Relaxed structures: RuWO5

In RuWO5, every Ru atom was replaced by V, Mo or Ta. Each began in the structure of RuWO5, and the atoms and the lattice relaxed within its symmetry.

VWO5 (Pmma), spin-polarized, unstable to distortion according to a learned potential, relaxed in PBE (VASP):
{"group": "Pmma", "cell": {"a": 6.903, "b": 3.745, "c": 6.141}, "sites": [["O", "2d", 0, 0.5, 0.5], ["O", "2e", 0.25, 0, 0.6328], ["O", "2f", 0.25, 0.5, 0.94], ["O", "4i", 0.0569, 0, 0.1808], ["V", "2c", 0, 0, 0.5], ["W", "2e", 0.25, 0, 0.9547]]}

TaWO5 (Pmma), held on the lattice of RuWO5, relaxed in PBE (VASP):
{"group": "Pmma", "cell": {"a": 6.922, "b": 3.762, "c": 6.271}, "sites": [["O", "2d", 0, 0.5, 0.5], ["O", "2e", 0.25, 0, 0.6411], ["O", "2f", 0.25, 0.5, 0.945], ["O", "4i", 0.062, 0, 0.1833], ["Ta", "2c", 0, 0, 0.5], ["W", "2e", 0.25, 0, 0.9611]]}
